Relaxed structures: Ta3NbC3

The amount of Sn in Ta3NbC3 was varied, by putting it in place of one Ta atom (site 1 of 3) in cells of 28 and 14 atoms. In each cell the atoms and the lattice relaxed.

Ta3NbC3 (R3m), relaxed in r2SCAN (VASP):
{"group": "R3m", "cell": {"a": 3.132, "c": 30.741}, "sites": [["C", "3a", 0, 0, 0.0046], ["C", "3a", 0, 0, 0.4963], ["C", "3a", 0, 0, 0.9163], ["Nb", "3a", 0, 0, 0.2053], ["Ta", "3a", 0, 0, 0.3754], ["Ta", "3a", 0, 0, 0.6267], ["Ta", "3a", 0, 0, 0.7903]]}

Sn substituting for Ta (site 1 of 3) in Ta3NbC3 (R3m), 8.33% Sn, relaxed in PBEsol (VASP):
{"group": "R3m", "cell": {"a": 6.248, "c": 30.604}, "sites": [["C", "3a", 0, 0, 0.0039], ["C", "3a", 0, 0, 0.4968], ["C", "3a", 0, 0, 0.9162], ["C", "9b", 0.0073, 0.5037, 0.9148], ["C", "9b", 0.0092, 0.5046, 0.0057], ["C", "9b", 0.1667, 0.3334, 0.8297], ["Nb", "3a", 0, 0, 0.2046], ["Nb", "9b", 0.1679, 0.3358, 0.5381], ["Sn", "3a", 0, 0, 0.6236], ["Ta", "3a", 0, 0, 0.3782], ["Ta", "3a", 0, 0, 0.7913], ["Ta", "9b", 0.0008, 0.5004, 0.3754], ["Ta", "9b", 0.1667, 0.3334, 0.1244], ["Ta", "9b", 0.1684, 0.3368, 0.9605]]}

Sn substituting for Ta (site 1 of 3) in Ta3NbC3 (R3m), 16.7% Sn, relaxed in PBEsol (VASP):
14
Lattice="-3.1372 0 0 -1.5686 -2.7169 0 -1.5686 -0.9056 21.1937" pbc="T T T"
C -4.706 -2.717 0.093
Ta -1.569 -0.906 1.243
Ta -3.137 -1.811 3.73
C -1.569 -0.906 4.914
Nb -4.706 -2.717 6.211
C -3.137 -1.811 7.505
Sn -1.569 -0.906 9.065
C -3.137 -1.811 11.3
Ta -4.706 -2.717 12.246
Ta -1.569 -0.906 14.818
C -4.706 -2.717 15.998
Nb -3.137 -1.811 17.284
C -1.569 -0.906 18.606
Ta -4.706 -2.717 19.939

Sn substituting for Ta (site 1 of 3) in Ta3NbC3 (R3m), 16.7% Sn, relaxed in r2SCAN (VASP):
14
Lattice="-3.1647 0 0 -1.5823 -2.7407 0 -1.5823 -0.9136 21.623" pbc="T T T"
C -4.747 -2.741 0.111
Ta -1.582 -0.914 1.247
Ta -3.165 -1.827 3.754
C -1.582 -0.914 4.933
Nb -4.747 -2.741 6.25
C -3.165 -1.827 7.576
Sn -1.582 -0.914 9.093
C -3.165 -1.827 11.684
Ta -4.747 -2.741 12.564
Ta -1.582 -0.914 15.195
C -4.747 -2.741 16.366
Nb -3.165 -1.827 17.682
C -1.582 -0.914 19.03
Ta -4.747 -2.741 20.364
